Relaxed structures: CdZnS2

Shear strain was applied to CdZnS2 between [0001] and [11-20]. The strain is the decrease of the right angle between them, in hundredths of a radian. Indices refer to the conventional cell of the ordered crystal (R3m). On the cubic axes of the simpler crystal in which Cd and Zn aren't told apart, [0001] is of the type <111> and [11-20] is of the type <110>. Only the atoms relaxed in the strained cells.

CdZnS2 (R3m), relaxed in PBEsol (our DFT code):
{"group": "R3m", "cell": {"a": 3.936, "c": 39.099}, "sites": [["Cd", "3a", 0, 0, 0.7541], ["Cd", "3a", 0, 0, 0.9979], ["S", "3a", 0, 0, 0.0618], ["S", "3a", 0, 0, 0.3058], ["S", "3a", 0, 0, 0.5623], ["S", "3a", 0, 0, 0.8183], ["Zn", "3a", 0, 0, 0.2468], ["Zn", "3a", 0, 0, 0.503]]}

CdZnS2 (R3m), relaxed in optB88-vdW (VASP):
{"group": "R3m", "cell": {"a": 3.996, "c": 39.713}, "sites": [["Cd", "3a", 0, 0, 0.0021], ["Cd", "3a", 0, 0, 0.2458], ["S", "3a", 0, 0, 0.1816], ["S", "3a", 0, 0, 0.4377], ["S", "3a", 0, 0, 0.6943], ["S", "3a", 0, 0, 0.9383], ["Zn", "3a", 0, 0, 0.4969], ["Zn", "3a", 0, 0, 0.7532]]}

CdZnS2 (R3m), relaxed in MS1 (VASP):
{"group": "R3m", "cell": {"a": 3.99, "c": 39.547}, "sites": [["Cd", "3a", 0, 0, 0.0022], ["Cd", "3a", 0, 0, 0.246], ["S", "3a", 0, 0, 0.1817], ["S", "3a", 0, 0, 0.4378], ["S", "3a", 0, 0, 0.694], ["S", "3a", 0, 0, 0.9382], ["Zn", "3a", 0, 0, 0.4971], ["Zn", "3a", 0, 0, 0.753]]}

CdZnS2 (R3m), relaxed in HISS (our DFT code):
{"group": "R3m", "cell": {"a": 3.96, "c": 39.289}, "sites": [["Cd", "3a", 0, 0, 0.0022], ["Cd", "3a", 0, 0, 0.2462], ["S", "3a", 0, 0, 0.182], ["S", "3a", 0, 0, 0.4377], ["S", "3a", 0, 0, 0.6938], ["S", "3a", 0, 0, 0.9382], ["Zn", "3a", 0, 0, 0.497], ["Zn", "3a", 0, 0, 0.753]]}

CdZnS2 (R3m), +1.5% shear strain between [0001] and [11-20], relaxed in PBEsol (our DFT code):
8
Lattice="-0.0148 -1.968 3.4086 -0.0148 -1.968 -3.4086 13.0476 2.0657 -1.1362" pbc="T T T"
S 1.06 -1.95 -1.136
Zn 3.369 -1.936 -1.136
S 10.604 -1.901 -1.136
Cd 0.053 -3.912 0
S 7.104 0.036 0
Cd 9.613 0.073 0
S 4.065 -1.938 1.136
Zn 6.385 -1.93 1.136

CdZnS2 (R3m), +1.5% shear strain between [0001] and [11-20], relaxed in r2SCAN (our DFT code):
8
Lattice="-0.0149 -1.9825 3.4337 -0.0149 -1.9825 -3.4337 13.161 2.0809 -1.1446" pbc="T T T"
S 1.077 -1.961 -1.145
Zn 3.398 -1.95 -1.145
S 10.698 -1.916 -1.144
Cd 0.057 -3.937 0
S 7.162 0.034 0
Cd 9.694 0.072 0
S 4.103 -1.953 1.144
Zn 6.433 -1.946 1.145

CdZnS2 (R3m), +1.5% shear strain between [0001] and [11-20], relaxed in HISS (our DFT code):
8
Lattice="-0.0148 -1.9799 3.4292 -0.0148 -1.9799 -3.4292 13.1116 2.0782 -1.1431" pbc="T T T"
S 1.052 -1.963 -1.143
Zn 3.377 -1.948 -1.143
S 10.653 -1.911 -1.143
Cd 0.056 -3.937 0
S 7.15 0.037 0
Cd 9.673 0.074 0
S 4.085 -1.95 1.143
Zn 6.415 -1.941 1.143

CdZnS2 (R3m), +1.5% shear strain between [0001] and [11-20], relaxed in HSE06 (our DFT code):
8
Lattice="-0.0149 -1.9928 3.4516 -0.0149 -1.9928 -3.4516 13.184 2.0918 -1.1505" pbc="T T T"
S 1.054 -1.976 -1.151
Zn 3.394 -1.961 -1.151
S 10.712 -1.923 -1.15
Cd 0.056 -3.963 0
S 7.191 0.038 0
Cd 9.729 0.075 0
S 4.106 -1.963 1.15
Zn 6.453 -1.953 1.151

CdZnS2 (R3m), +3% shear strain between [0001] and [11-20], relaxed in PBEsol (our DFT code):
8
Lattice="-0.0295 -1.968 3.4086 -0.0295 -1.968 -3.4086 13.0624 2.1635 -1.1362" pbc="T T T"
S 1.045 -1.932 -1.137
Zn 3.355 -1.903 -1.136
S 10.589 -1.834 -1.136
Cd 0.023 -3.887 -0.001
S 7.105 0.071 0
Cd 9.613 0.146 0
S 4.05 -1.909 1.136
Zn 6.37 -1.892 1.137

CdZnS2 (R3m), +3% shear strain between [0001] and [11-20], relaxed in r2SCAN (our DFT code):
8
Lattice="-0.0298 -1.9825 3.4337 -0.0298 -1.9825 -3.4337 13.1759 2.1794 -1.1446" pbc="T T T"
Zn 6.448 0.072 -2.289
S 1.061 -1.94 -1.146
Zn 3.383 -1.917 -1.145
S 10.684 -1.85 -1.144
Cd 0.027 -3.908 -0.001
S 7.163 0.068 0
Cd 9.694 0.144 0.001
S 4.088 -1.923 1.144

CdZnS2 (R3m), +3% shear strain between [0001] and [11-20], relaxed in HISS (our DFT code):
8
Lattice="-0.0297 -1.9799 3.4292 -0.0297 -1.9799 -3.4292 13.1264 2.1765 -1.1431" pbc="T T T"
S 1.037 -1.946 -1.144
Zn 3.362 -1.916 -1.143
S 10.639 -1.843 -1.143
Cd 0.026 -3.913 -0.001
S 7.151 0.073 0
Cd 9.673 0.148 0.001
S 4.07 -1.921 1.143
Zn 6.4 -1.903 1.144

CdZnS2 (R3m), +3% shear strain between [0001] and [11-20], relaxed in HSE06 (our DFT code):
8
Lattice="-0.0298 -1.9928 3.4516 -0.0298 -1.9928 -3.4516 13.1989 2.1907 -1.1505" pbc="T T T"
S 1.039 -1.96 -1.151
Zn 3.379 -1.929 -1.151
S 10.697 -1.854 -1.15
Cd 0.026 -3.941 -0.001
S 7.192 0.075 0
Cd 9.729 0.149 0.001
S 4.091 -1.933 1.15
Zn 6.438 -1.914 1.151

CdZnS2 (R3m), +4.5% shear strain between [0001] and [11-20], relaxed in PBEsol (our DFT code):
8
Lattice="-0.0443 -1.968 3.4086 -0.0443 -1.968 -3.4086 13.0772 2.2612 -1.1362" pbc="T T T"
Zn 6.4 0.114 -2.271
S 1.029 -1.915 -1.138
Zn 3.34 -1.871 -1.136
S 10.575 -1.766 -1.136
Cd -0.007 -3.863 -0.002
S 7.105 0.107 0.001
Cd 9.613 0.219 0.001
S 4.035 -1.879 1.136

CdZnS2 (R3m), +4.5% shear strain between [0001] and [11-20], relaxed in optB88-vdW (VASP):
8
Lattice="-0.045 -1.9981 3.4608 -0.045 -1.9981 -3.4608 13.2839 2.2958 -1.1536" pbc="T T T"
Zn 6.497 0.114 -2.304
S 1.05 -1.937 -1.156
Zn 3.392 -1.899 -1.156
S 10.744 -1.8 -1.152
Cd -0.006 -3.915 -0.003
S 7.215 0.108 0.002
Cd 9.764 0.215 0.002
S 4.1 -1.907 1.152

CdZnS2 (R3m), +4.5% shear strain between [0001] and [11-20], relaxed in r2SCAN (our DFT code):
8
Lattice="-0.0447 -1.9825 3.4337 -0.0447 -1.9825 -3.4337 13.1908 2.2779 -1.1446" pbc="T T T"
Zn 6.448 0.108 -2.288
S 1.046 -1.918 -1.147
Zn 3.368 -1.885 -1.145
S 10.67 -1.784 -1.142
Cd -0.004 -3.88 -0.003
S 7.163 0.101 0.001
Cd 9.694 0.216 0.003
S 4.073 -1.893 1.144

CdZnS2 (R3m), +4.5% shear strain between [0001] and [11-20], relaxed in HISS (our DFT code):
8
Lattice="-0.0445 -1.9799 3.4292 -0.0445 -1.9799 -3.4292 13.1413 2.2749 -1.1431" pbc="T T T"
Zn 6.43 0.115 -2.285
S 1.022 -1.928 -1.145
Zn 3.347 -1.884 -1.144
S 10.625 -1.774 -1.142
Cd -0.004 -3.89 -0.002
S 7.151 0.11 0.001
Cd 9.673 0.222 0.002
S 4.055 -1.891 1.142

CdZnS2 (R3m), +4.5% shear strain between [0001] and [11-20], relaxed in HSE06 (our DFT code):
8
Lattice="-0.0447 -1.9928 3.4516 -0.0447 -1.9928 -3.4516 13.2138 2.2897 -1.1505" pbc="T T T"
Zn 6.468 0.118 -2.3
S 1.024 -1.943 -1.152
Zn 3.364 -1.897 -1.151
S 10.683 -1.784 -1.15
Cd -0.005 -3.919 -0.001
S 7.192 0.113 0
Cd 9.729 0.224 0.001
S 4.076 -1.903 1.15
